Relaxed structures: AgPt3Au2

The amount of Li in AgPt3Au2 was varied, by putting it in place of one Pt atom (site 2 of 3) in cells of 36, 24 and 12 atoms. In each cell the atoms and the lattice relaxed.

AgPt3Au2 (C2), relaxed in r2SCAN+rVV10:
{"group": "C2", "cell": {"a": 4.898, "b": 8.521, "c": 4.838, "beta": 107.72}, "sites": [["Ag", "2a", 0, 0.6652, 0], ["Au", "2a", 0, 0.0038, 0], ["Au", "2b", 0, 0.8322, 0.5], ["Pt", "2a", 0, 0.3336, 0], ["Pt", "2b", 0, 0.1717, 0.5], ["Pt", "2b", 0, 0.4934, 0.5]]}

Li substituting for Pt (site 2 of 3) in AgPt3Au2 (C2), 5.56% Li, relaxed in r2SCAN:
36
Lattice="0 -6.0526 -6.0526 2.0288 2.0233 -8.0758 7.931 -4.0034 4.0034" pbc="T T T"
Au 3.995 -4.022 -12.085
Au 7.954 -6.016 -10.065
Pt 2.013 -4.046 -10.111
Ag 6.001 -4.027 -10.086
Pt 4.016 -1.98 -10.049
Ag 2.002 -6.029 -8.068
Li 5.979 -6.032 -8.094
Ag 9.956 -6.006 -8.092
Au 4.024 -4.093 -8.105
Au 2.013 -2.008 -8.073
Pt 6 -2.013 -8.101
Au 7.934 -6.043 -6.155
Ag 5.957 -8.024 -6.089
Pt 1.991 -4.028 -6.059
Au 5.979 -4.035 -6.097
Ag 4.01 -2.008 -6.064
Pt 7.976 -2.021 -6.099
Pt 2.013 0.01 -6.056
Au 6 -0.016 -6.082
Pt 3.958 -6.005 -6.004
Pt 5.958 -6.039 -4.075
Pt 3.982 -4.037 -4.083
Ag 7.948 -4.002 -4.07
Au 1.998 -2.035 -4.063
Pt 3.991 0.004 -4.057
Pt 7.942 -7.987 -4.042
Pt 5.979 -1.922 -3.984
Pt 7.93 -6.054 -2.074
Au 5.958 -4.02 -2.078
Pt 7.967 -1.995 -2.058
Pt 0.008 -2.017 -2.018
Au 4.004 -1.951 -2.025
Pt 5.971 -5.965 0.009
Au 7.963 -3.971 -0.031
Pt 1.999 -2.035 -0.04
Au 0 -0.021 -0.024

Li substituting for Pt (site 2 of 3) in AgPt3Au2 (C2), 5.56% Li, relaxed in PBEsol:
36
Lattice="0 -5.9992 -5.9992 2.0071 2.0042 -8.0033 7.8819 -3.9744 3.9744" pbc="T T T"
Au 3.965 -3.987 -11.98
Au 7.896 -5.969 -9.973
Pt 1.995 -4.01 -10.02
Ag 5.953 -3.998 -9.992
Pt 3.984 -1.97 -9.965
Ag 1.987 -5.98 -7.997
Li 5.936 -5.978 -8.013
Ag 9.884 -5.962 -8.015
Au 3.991 -4.053 -8.028
Au 1.995 -1.993 -8.002
Au 7.88 -5.994 -6.088
Ag 5.918 -7.957 -6.033
Pt 3.935 -5.957 -5.956
Pt 1.976 -3.994 -6.006
Au 5.936 -3.999 -6.034
Ag 3.977 -1.994 -6.01
Pt 7.917 -2.002 -6.035
Pt 1.995 0.007 -6.002
Au 5.953 -0.015 -6.023
Pt 7.888 -7.93 -4.005
Pt 5.917 -5.99 -4.032
Pt 3.955 -4 -4.037
Ag 7.894 -3.975 -4.028
Au 1.982 -2.015 -4.023
Pt 5.936 -1.92 -3.955
Pt 3.96 0 -4.021
Pt 7.88 -6.003 -2.046
Au 5.919 -3.988 -2.05
Pt 0.006 -2.001 -2
Pt 7.912 -1.986 -2.035
Au 3.975 -1.939 -2.005
Pt 5.929 -5.925 0.011
Pt 3.948 -4.001 -0.022
Au 7.907 -3.946 -0.023
Pt 1.984 -2.015 -0.034
Au 0.001 -0.018 -0.021

Li substituting for Pt (site 2 of 3) in AgPt3Au2 (C2), 8.33% Li, relaxed in r2SCAN:
24
Lattice="5.9758 2.0428 4.01 -5.9758 4.01 2.0428 -2.0297 -8.0552 2.0024" pbc="T T T"
Pt -2.016 -4.062 1.978
Pt -1.991 -0.008 2.012
Au 1.987 -0.013 1.982
Li -3.989 2.003 2.03
Pt -0.009 -1.994 2.058
Ag -2.026 -6.033 4.023
Pt -4.022 -3.982 4.046
Au -0.033 -4.045 4.007
Pt -6.01 -2.038 4.033
Pt 1.979 -2.007 4.002
Ag -4.006 0.015 4.032
Pt 0.004 0.002 3.992
Ag 3.97 0.026 4.017
Au -2.019 1.985 3.971
Pt -0.01 4.027 4.029
Au -2.016 -1.982 4.058
Pt 1.987 2.103 4.098
Pt -4.036 -2.048 6.042
Au 1.978 0.01 6.005
Au 0.008 2.072 6.05
Au 0.018 5.986 6.023
Au 1.936 -4 6.069
Ag -0.025 -2.008 6.055
Pt -2.016 0.038 6.078

Li substituting for Pt (site 2 of 3) in AgPt3Au2 (C2), 8.33% Li, relaxed in PBEsol:
24
Lattice="5.9353 2.019 3.9782 -5.9353 3.9782 2.019 -2.008 -7.9829 1.9856" pbc="T T T"
Pt -1.997 -4.02 1.965
Pt -0.006 -1.978 2.035
Pt -1.976 -0.01 1.99
Au 1.975 -0.009 1.972
Li -3.961 1.991 2.013
Au -2.004 1.972 3.94
Ag -2.006 -5.981 3.986
Pt -3.988 -3.95 4.007
Au -0.025 -4.007 3.975
Pt -5.961 -2.014 3.994
Au -1.997 -1.968 4.017
Pt 1.968 -1.992 3.971
Ag -3.974 0.017 3.989
Pt 0.002 0.003 3.964
Ag 3.947 0.019 3.983
Pt -0.009 3.988 3.99
Pt 1.975 2.071 4.051
Au 1.932 -3.969 6.015
Pt -3.996 -2.022 5.988
Ag -0.02 -1.996 6.003
Pt -1.997 0.032 6.017
Au 1.966 0.008 5.956
Au 0.01 2.049 5.995
Au 0.018 5.938 5.972

Li substituting for Pt (site 2 of 3) in AgPt3Au2 (C2), 16.7% Li, relaxed in r2SCAN:
12
Lattice="4.0292 2.004 -2.004 1.9892 -5.9959 -0.0323 -1.9892 -0.0323 -5.9959" pbc="T T T"
Pt 2.023 -4.041 -6.042
Li 0.013 -2.028 -6.011
Pt 2.027 0.007 -5.98
Au 1.988 -2.045 -4.066
Ag -0.008 -4 -4.042
Pt 4.017 -4.013 -4.038
Au 0.013 -0.009 -3.993
Pt 4.021 -0.022 -4.033
Pt 2.002 -3.939 -1.96
Au 4.017 -1.968 -1.992
Ag 2.023 -0.026 -1.988
Au 0.027 -0.05 -0.032

Li substituting for Pt (site 2 of 3) in AgPt3Au2 (C2), 16.7% Li, relaxed in PBEsol:
12
Lattice="3.9897 1.9842 -1.9842 1.9791 -5.9504 -0.0267 -1.9791 -0.0267 -5.9504" pbc="T T T"
Pt 2.003 -4.007 -5.991
Li 0.008 -2.005 -5.959
Pt 2.003 0.007 -5.931
Ag -0.009 -3.966 -4.011
Pt 3.982 -3.98 -3.995
Au 1.97 -2.025 -4.026
Au 0.008 -0.006 -3.96
Pt 3.981 -0.026 -3.995
Pt 1.987 -3.921 -1.951
Au 3.982 -1.957 -1.971
Ag 2.004 -0.03 -1.97
Au 0.025 -0.045 -0.029

Li substituting for Pt (site 2 of 3) in AgPt3Au2 (C2), 16.7% Li, relaxed in r2SCAN+rVV10:
12
Lattice="4.0045 1.9934 -1.9934 1.9805 -5.9686 -0.0294 -1.9805 -0.0294 -5.9686" pbc="T T T"
Pt 2.009 -4.018 -6.011
Li 0.011 -2.015 -5.982
Pt 2.013 0.005 -5.955
Ag -0.007 -3.98 -4.024
Pt 3.994 -3.993 -4.013
Au 1.975 -2.032 -4.046
Au 0.011 -0.008 -3.974
Pt 3.997 -0.022 -4.009
Pt 1.991 -3.925 -1.953
Au 3.994 -1.959 -1.98
Ag 2.009 -0.028 -1.977
Au 0.028 -0.05 -0.029
